Relaxed structures: SnO2

In SnO2, every Sn atom was replaced by Ti, Ge or Hf. Each began in the structure of SnO2, and the atoms and the lattice relaxed within its symmetry.

TiO2 (P42/mnm), relaxed in LAK (VASP):
{"group": "P4_2/mnm", "cell": {"a": 4.631, "c": 2.991}, "sites": [["O", "4f", 0.1953, 0.8047, 0.5], ["Ti", "2a", 0, 0, 0]]}

TiO2 (P42/mnm), held on the lattice of SnO2, relaxed in r2SCAN (VASP):
{"group": "P4_2/mnm", "cell": {"a": 4.766, "c": 3.208}, "sites": [["O", "4f", 0.1906, 0.8094, 0.5], ["Ti", "2a", 0, 0, 0]]}

TiO2 (P42/mnm), held on the lattice of SnO2, relaxed in LAK (VASP):
{"group": "P4_2/mnm", "cell": {"a": 4.78, "c": 3.213}, "sites": [["O", "4f", 0.1909, 0.8091, 0.5], ["Ti", "2a", 0, 0, 0]]}
